ZrCrRh2 (Pmmm)

ZrCrRh2 was modelled from ScMnRh2 (P4/mmm) by replacing Sc by Ti, then replacing Ti by Zr, then replacing Mn by Cr.

Method
The geometry is from r2SCAN (VASP, 500 eV cutoff) under symmetry constraints. Single-point runs followed with PBEsol+SOC (VASP). Values from PBEsol (VASP) and the machine-learned potential PET-OMat-S follow a separate relaxation.

Computing times, on virtual CPUs of a shared AMD EPYC server
Method | k-points | One run
r2SCAN (VASP) | 11×9×5 | not given
PBEsol (VASP) | 11×9×5 | not given
PBEsol+SOC (VASP) | 11×9×5 | not given
HLE17 (VASP) | 11×9×5 | not given
PET-OMat-S | n/a | under 1 s on 1 CPU
PBEsol+DMFT (w2dynamics) | 12×10×10 | 16 min on 8 CPUs
One run is the wall time to compute the 8-atom cell from scratch, at fixed geometry with those k-points, plus any analysis of its bands, orbitals and charges, which differs between methods. DMFT's k-points and times are for primitive cells, which can have fewer atoms, and one run covers its bands and all the iterations of its loop.

The relaxed crystal lies within 0.1 Å of the higher symmetry P4/mmm. In a test of crystals so near a higher symmetry, about one in twenty had stopped over 1 meV per atom short of its minimum. r2SCAN tends to overstate a metal's moments. The density of states is a broadened average over interpolated bands, and can be 20% or more from the value at the Fermi level itself. Bulk ZrCrRh2 was computed with one antiparallel order, which can lower its symmetry. At its relaxed geometry under PBEsol, the parallel order ends within 15 meV per magnetic atom, so the true order is left open.

Structure
The crystal is orthorhombic (Pmmm). Its 8-atom cell in POSCAR format:
ZrCrRh2
1.0
0 0 3.5704
4.1652 0 0
0 8.4472 0
Zr Cr Rh
2 2 4
Direct
0 0 0
0 0 0.5
0 0.5 0.25
0 0.5 0.75
0.5 0 0.25
0.5 0.5 0
0.5 0 0.75
0.5 0.5 0.5

Stability
At 0 K, PET-OMat-S finds no imaginary vibration in a supercell of 32 atoms.

Properties
Property | Method and value
Formation energy (eV/atom) | r2SCAN gives −0.569, PBEsol gives −0.402, PET-OMat-S gives −0.436
Volume per atom (Å³) | r2SCAN gives 15.70, PBEsol gives 15.16, PET-OMat-S gives 15.92
Bulk modulus (GPa) | PET-OMat-S gives 163
Density of states within 0.4 eV of E_F (states/eV per atom) | r2SCAN gives 0.73, PBEsol gives 0.85, PBEsol+SOC gives 0.88

It has no band gap in r2SCAN, and the states at the Fermi level are mainly Cr d and Rh d. Dynamical mean-field theory (PBEsol+DMFT in w2dynamics; U = 4.5 eV and J = 0.7 eV on Cr d; U = 4.5 eV and J = 0.67 eV on Rh d) describes the paramagnet at 600 K. Such results depend on U and J. The paramagnet is a bad metal, in which d electrons of Cr scatter too strongly to form quasiparticles, so it has no mass enhancement. It has unscreened d moments of up to 4.0 μB.